Relaxed structures: SrAuP

Films of SrAuP were cut with (010) or (100) faces. Each has the bulk's composition, and bare surfaces. Indices refer to the conventional cell of the ordered crystal (Cmc21). The in-plane lattice was held at the bulk's, and all atoms relaxed.

SrAuP (Cmc21), relaxed in r2SCAN (VASP):
{"group": "Cmc2_1", "cell": {"a": 6.073, "b": 7.685, "c": 6.43}, "sites": [["Au", "4a", 0, 0.4998, 0.2077], ["P", "4a", 0, 0.2691, 0.458], ["Sr", "4a", 0, 0.1456, 0.9572]]}

The (010) surface of SrAuP (Cmc21), 11.5 Å film, relaxed in PBEsol (our DFT code):
18
Lattice="5.9782 0 0 0 6.2452 0 0 0 24.2666" pbc="T T F"
P 0 2.858 6.542
Sr 2.989 2.858 7.248
Au 0 1.211 8.206
Au 0 4.505 8.206
Sr 2.989 5.981 9.564
P 0 5.981 10.147
P 2.989 2.858 10.319
Sr 0 2.858 10.93
Au 2.989 1.297 12.133
Au 2.989 4.419 12.133
Sr 0 5.981 13.336
P 2.989 5.981 13.948
P 0 2.858 14.12
Sr 2.989 2.858 14.703
Au 0 1.382 16.06
Au 0 4.334 16.06
Sr 2.989 5.981 17.018
P 0 5.981 17.725

The (010) surface of SrAuP (Cmc21), 11.5 Å film, relaxed in r2SCAN (VASP):
18
Lattice="6.073 0 0 0 6.4262 0 0 0 24.2666" pbc="T T F"
P 0 2.941 6.55
Sr 3.037 2.941 7.221
Au 0 1.252 8.188
Au 0 4.63 8.188
Sr 3.037 6.154 9.569
P 0 6.154 10.098
P 3.037 2.941 10.348
Sr 0 2.941 10.912
Au 3.037 1.334 12.133
Au 3.037 4.547 12.133
Sr 0 6.154 13.354
P 3.037 6.154 13.919
P 0 2.941 14.169
Sr 3.037 2.941 14.697
Au 0 1.417 16.078
Au 0 4.465 16.078
Sr 3.037 6.154 17.045
P 0 6.154 17.717

The (100) surface of SrAuP (Cmc21), 12.0 Å film, relaxed in PBEsol (our DFT code):
24
Lattice="6.2452 0 0 0 7.6687 0 0 0 21.9639" pbc="T T F"
Au 1.297 0 6.373
Au 4.419 0 6.373
P 2.858 1.822 6.358
P 5.98 5.847 6.358
Sr 5.981 2.702 6.705
Sr 2.858 4.967 6.705
Sr 2.859 1.117 9.358
Sr 5.981 6.552 9.358
P 5.98 2.026 9.609
Au 1.297 3.834 9.56
Au 4.419 3.835 9.56
P 2.858 5.643 9.609
Au 1.297 0 12.404
Au 4.419 0 12.404
P 2.858 1.809 12.355
P 5.98 5.86 12.355
Sr 5.981 2.718 12.606
Sr 2.859 4.951 12.606
Sr 2.858 1.132 15.259
Sr 5.981 6.536 15.259
P 5.98 2.013 15.606
Au 1.297 3.834 15.591
Au 4.419 3.835 15.591
P 2.858 5.656 15.606

The (100) surface of SrAuP (Cmc21), 12.0 Å film, relaxed in r2SCAN (VASP):
24
Lattice="6.4262 0 0 0 7.6872 0 0 0 21.9639" pbc="T T F"
Au 4.547 0.001 6.298
P 2.939 1.8 6.299
P 6.153 5.887 6.299
Au 1.334 7.686 6.298
Sr 6.155 2.704 6.631
Sr 2.942 4.984 6.631
Sr 2.942 1.121 9.339
Sr 6.155 6.566 9.339
Au 1.334 3.843 9.52
Au 4.547 3.844 9.52
P 6.153 2.067 9.574
P 2.94 5.62 9.574
Au 1.334 -0.001 12.443
Au 4.547 0.001 12.443
P 2.94 1.776 12.39
P 6.153 5.911 12.39
Sr 6.155 2.722 12.625
Sr 2.942 4.965 12.625
Sr 2.942 1.14 15.333
Sr 6.155 6.547 15.333
P 6.153 2.043 15.665
Au 1.334 3.843 15.666
Au 4.547 3.845 15.666
P 2.939 5.644 15.665
